Relaxed structures: LiTaO3

In LiTaO3, one Li atom in 8 was replaced by Mn, Zn or Hg. All runs used one cell of 40 atoms, in which the atoms and the lattice relaxed.

Mn substituting for Li in LiTaO3 (R3c), 1 in 8, spin-polarized, relaxed in PBE (VASP):
{"group": "R3", "cell": {"a": 10.459, "c": 13.952}, "sites": [["Li", "3a", 0, 0, 0.216], ["Li", "9b", 0.0027, 0.5009, 0.7227], ["Li", "9b", 0.1663, 0.3338, 0.5571], ["Mn", "3a", 0, 0, 0.7226], ["O", "9b", 0.0247, 0.1696, 0.4288], ["O", "9b", 0.0257, 0.8554, 0.9277], ["O", "9b", 0.0259, 0.6703, 0.4282], ["O", "9b", 0.0267, 0.3558, 0.9289], ["O", "9b", 0.1439, 0.4737, 0.4291], ["O", "9b", 0.1461, 0.6697, 0.9278], ["O", "9b", 0.1624, 0.0218, 0.095], ["O", "9b", 0.1629, 0.1399, 0.5967], ["Ta", "3a", 0, 0, 0.0015], ["Ta", "3a", 0, 0, 0.504], ["Ta", "9b", 0.0056, 0.5023, 0.004], ["Ta", "9b", 0.1674, 0.8302, 0.8375]]}

Zn substituting for Li in LiTaO3 (R3c), 1 in 8, spin-polarized, relaxed in PBE (VASP):
{"group": "R3", "cell": {"a": 10.428, "c": 13.958}, "sites": [["Li", "3a", 0, 0, 0.2154], ["Li", "9b", 0.0003, 0.5, 0.2238], ["Li", "9b", 0.0024, 0.5011, 0.7225], ["O", "9b", 0.0243, 0.1706, 0.4288], ["O", "9b", 0.0249, 0.8544, 0.9284], ["O", "9b", 0.0256, 0.6707, 0.4283], ["O", "9b", 0.026, 0.3547, 0.9287], ["O", "9b", 0.1459, 0.6694, 0.9276], ["O", "9b", 0.1486, 0.4791, 0.4284], ["O", "9b", 0.1629, 0.0215, 0.0953], ["O", "9b", 0.1631, 0.1406, 0.596], ["Ta", "3a", 0, 0, 0.0016], ["Ta", "3a", 0, 0, 0.5048], ["Ta", "9b", 0.0054, 0.5021, 0.0039], ["Ta", "9b", 0.1668, 0.8303, 0.8374], ["Zn", "3a", 0, 0, 0.7246]]}

Hg substituting for Li in LiTaO3 (R3c), 1 in 8, spin-polarized, relaxed in PBE (VASP):
{"group": "R3", "cell": {"a": 10.628, "c": 13.955}, "sites": [["Hg", "3a", 0, 0, 0.752], ["Li", "3a", 0, 0, 0.2164], ["Li", "9b", 0.002, 0.4977, 0.216], ["Li", "9b", 0.1586, 0.3339, 0.0521], ["O", "9b", 0.0287, 0.667, 0.4289], ["O", "9b", 0.031, 0.1667, 0.4292], ["O", "9b", 0.0319, 0.8585, 0.9297], ["O", "9b", 0.0341, 0.3629, 0.9326], ["O", "9b", 0.1146, 0.4395, 0.4344], ["O", "9b", 0.1492, 0.6723, 0.9303], ["O", "9b", 0.1574, 0.0231, 0.0964], ["O", "9b", 0.1717, 0.1418, 0.5921], ["Ta", "3a", 0, 0, 0.501], ["Ta", "3a", 0, 0, 0.9968], ["Ta", "9b", 0.0043, 0.504, 0.9996], ["Ta", "9b", 0.1709, 0.8279, 0.8347]]}
